Relaxed structures: Y2ScInN4

In Y2ScInN4, one N atom in 16 (next to 2 In, 2 Sc and 2 Y) was replaced by C, O or Si. All runs used one cell of 32 atoms, in which the atoms and the lattice relaxed.

C substituting for N (next to 2 In, 2 Sc and 2 Y) in Y2ScInN4 (Pmmm), 1 in 16, relaxed in PBE (Quantum ESPRESSO):
{"group": "Fmm2", "cell": {"a": 9.517, "b": 13.594, "c": 13.552}, "sites": [["C", "4a", 0, 0, 0.3765], ["In", "8c", 0, 0.1219, 0.2528], ["In", "8c", 0, 0.127, 0.7501], ["N", "4a", 0, 0, 0.1142], ["N", "4a", 0, 0, 0.6135], ["N", "4a", 0, 0, 0.8832], ["N", "8c", 0, 0.2476, 0.1166], ["N", "8c", 0, 0.2479, 0.8851], ["N", "16e", 0.2439, 0.1256, 0.7494], ["N", "16e", 0.2498, 0.1249, 0.4998], ["Sc", "8c", 0, 0.126, 0.0022], ["Sc", "8c", 0, 0.1261, 0.5004], ["Y", "8b", 0.25, 0.25, 0.1256], ["Y", "8b", 0.25, 0.25, 0.3759], ["Y", "8d", 0.2442, 0, 0.8752], ["Y", "8d", 0.2488, 0, 0.6239]]}

O substituting for N (next to 2 In, 2 Sc and 2 Y) in Y2ScInN4 (Pmmm), 1 in 16, relaxed in PBE (Quantum ESPRESSO):
{"group": "Fmm2", "cell": {"a": 9.435, "b": 13.585, "c": 13.694}, "sites": [["In", "8c", 0, 0.1204, 0.2479], ["In", "8c", 0, 0.1344, 0.7615], ["N", "4a", 0, 0, 0.1191], ["N", "4a", 0, 0, 0.3762], ["N", "4a", 0, 0, 0.8917], ["N", "8c", 0, 0.2495, 0.1148], ["N", "8c", 0, 0.2498, 0.3865], ["N", "16e", 0.2432, 0.1245, 0.7494], ["N", "16e", 0.2478, 0.1248, 0.5001], ["O", "4a", 0, 0, 0.5943], ["Sc", "8c", 0, 0.1232, 0.003], ["Sc", "8c", 0, 0.1291, 0.4965], ["Y", "8b", 0.25, 0.25, 0.1247], ["Y", "8b", 0.25, 0.25, 0.3771], ["Y", "8d", 0.2424, 0, 0.623], ["Y", "8d", 0.2482, 0, 0.8753]]}

Si substituting for N (next to 2 In, 2 Sc and 2 Y) in Y2ScInN4 (Pmmm), 1 in 16, spin-polarized, relaxed in PBE (Quantum ESPRESSO):
{"group": "Fmm2", "cell": {"a": 9.711, "b": 13.705, "c": 13.819}, "sites": [["In", "8c", 0, 0.1222, 0.7698], ["In", "8c", 0, 0.1377, 0.2427], ["N", "4a", 0, 0, 0.1068], ["N", "4a", 0, 0, 0.4022], ["N", "4a", 0, 0, 0.8896], ["N", "8c", 0, 0.241, 0.1048], ["N", "8c", 0, 0.2421, 0.8807], ["N", "16e", 0.2291, 0.1259, 0.2505], ["N", "16e", 0.2468, 0.1261, 0.4985], ["Sc", "8c", 0, 0.1245, 0.9968], ["Sc", "8c", 0, 0.1358, 0.492], ["Si", "4a", 0, 0, 0.6344], ["Y", "8b", 0.25, 0.25, 0.1205], ["Y", "8b", 0.25, 0.25, 0.3732], ["Y", "8d", 0.2242, 0, 0.1261], ["Y", "8d", 0.2352, 0, 0.379]]}
